Relaxed structures: Sc5HfN6

A uniaxial stress strained Sc5HfN6 along [100]. Positive strain is tensile. Indices refer to the conventional cell of the ordered crystal (C2/m). On the cubic axes of the simpler crystal in which Sc and Hf aren't told apart, [100] is of the type <211>. The atoms and the rest of the lattice relaxed, so that the only stress is the imposed one.

Sc5HfN6 (C2/m), relaxed in PBEsol (VASP):
{"group": "C2/m", "cell": {"a": 5.479, "b": 9.484, "c": 5.477, "beta": 109.48}, "sites": [["Hf", "2d", 0, 0.5, 0.5], ["N", "4i", 0.2466, 0.5, 0.2529], ["N", "8j", 0.247, 0.3355, 0.7477], ["Sc", "2a", 0, 0, 0], ["Sc", "4g", 0, 0.3323, 0], ["Sc", "4h", 0, 0.1663, 0.5]]}

Sc5HfN6 (C2/m), -0.5% uniaxial strain along [100], relaxed in r2SCAN (VASP):
{"group": "C2/m", "cell": {"a": 5.493, "b": 9.566, "c": 5.52, "beta": 109.37}, "sites": [["Hf", "2d", 0, 0.5, 0.5], ["N", "4i", 0.246, 0.5, 0.2534], ["N", "8j", 0.2464, 0.336, 0.7471], ["Sc", "2a", 0, 0, 0], ["Sc", "4g", 0, 0.3323, 0], ["Sc", "4h", 0, 0.1664, 0.5]]}

Sc5HfN6 (C2/m), -0.5% uniaxial strain along [100], relaxed in PBEsol (VASP):
{"group": "C2/m", "cell": {"a": 5.451, "b": 9.493, "c": 5.479, "beta": 109.37}, "sites": [["Hf", "2d", 0, 0.5, 0.5], ["N", "4i", 0.2467, 0.5, 0.2527], ["N", "8j", 0.2471, 0.3355, 0.7476], ["Sc", "2a", 0, 0, 0], ["Sc", "4g", 0, 0.3323, 0], ["Sc", "4h", 0, 0.1664, 0.5]]}

Sc5HfN6 (C2/m), -1% uniaxial strain along [100], relaxed in r2SCAN (VASP):
{"group": "C2/m", "cell": {"a": 5.466, "b": 9.576, "c": 5.522, "beta": 109.27}, "sites": [["Hf", "2d", 0, 0.5, 0.5], ["N", "4i", 0.2462, 0.5, 0.2532], ["N", "8j", 0.2464, 0.336, 0.7471], ["Sc", "2a", 0, 0, 0], ["Sc", "4g", 0, 0.3323, 0], ["Sc", "4h", 0, 0.1664, 0.5]]}

Sc5HfN6 (C2/m), -1% uniaxial strain along [100], relaxed in PBEsol (VASP):
{"group": "C2/m", "cell": {"a": 5.424, "b": 9.503, "c": 5.481, "beta": 109.28}, "sites": [["Hf", "2d", 0, 0.5, 0.5], ["N", "4i", 0.2469, 0.5, 0.2526], ["N", "8j", 0.2471, 0.3355, 0.7476], ["Sc", "2a", 0, 0, 0], ["Sc", "4g", 0, 0.3323, 0], ["Sc", "4h", 0, 0.1665, 0.5]]}

Sc5HfN6 (C2/m), -1.5% uniaxial strain along [100], relaxed in r2SCAN (VASP):
{"group": "C2/m", "cell": {"a": 5.438, "b": 9.586, "c": 5.524, "beta": 109.17}, "sites": [["Hf", "2d", 0, 0.5, 0.5], ["N", "4i", 0.2463, 0.5, 0.2531], ["N", "8j", 0.2465, 0.336, 0.7471], ["Sc", "2a", 0, 0, 0], ["Sc", "4g", 0, 0.3323, 0], ["Sc", "4h", 0, 0.1665, 0.5]]}

Sc5HfN6 (C2/m), -1.5% uniaxial strain along [100], relaxed in PBEsol (VASP):
{"group": "C2/m", "cell": {"a": 5.396, "b": 9.513, "c": 5.484, "beta": 109.19}, "sites": [["Hf", "2d", 0, 0.5, 0.5], ["N", "4i", 0.2471, 0.5, 0.2525], ["N", "8j", 0.2471, 0.3355, 0.7476], ["Sc", "2a", 0, 0, 0], ["Sc", "4g", 0, 0.3323, 0], ["Sc", "4h", 0, 0.1665, 0.5]]}

Sc5HfN6 (C2/m), -1.5% uniaxial strain along [100], other dimensions held, relaxed in r2SCAN (VASP):
{"group": "C2/m", "cell": {"a": 5.438, "b": 9.557, "c": 5.51, "beta": 109.21}, "sites": [["Hf", "2d", 0, 0.5, 0.5], ["N", "4i", 0.2464, 0.5, 0.2531], ["N", "8j", 0.2466, 0.3359, 0.7471], ["Sc", "2a", 0, 0, 0], ["Sc", "4g", 0, 0.3323, 0], ["Sc", "4h", 0, 0.1665, 0.5]]}

Sc5HfN6 (C2/m), -1.5% uniaxial strain along [100], other dimensions held, relaxed in PBEsol (VASP):
{"group": "C2/m", "cell": {"a": 5.396, "b": 9.484, "c": 5.468, "beta": 109.21}, "sites": [["Hf", "2d", 0, 0.5, 0.5], ["N", "4i", 0.2471, 0.5, 0.2524], ["N", "8j", 0.2472, 0.3354, 0.7477], ["Sc", "2a", 0, 0, 0], ["Sc", "4g", 0, 0.3323, 0], ["Sc", "4h", 0, 0.1665, 0.5]]}
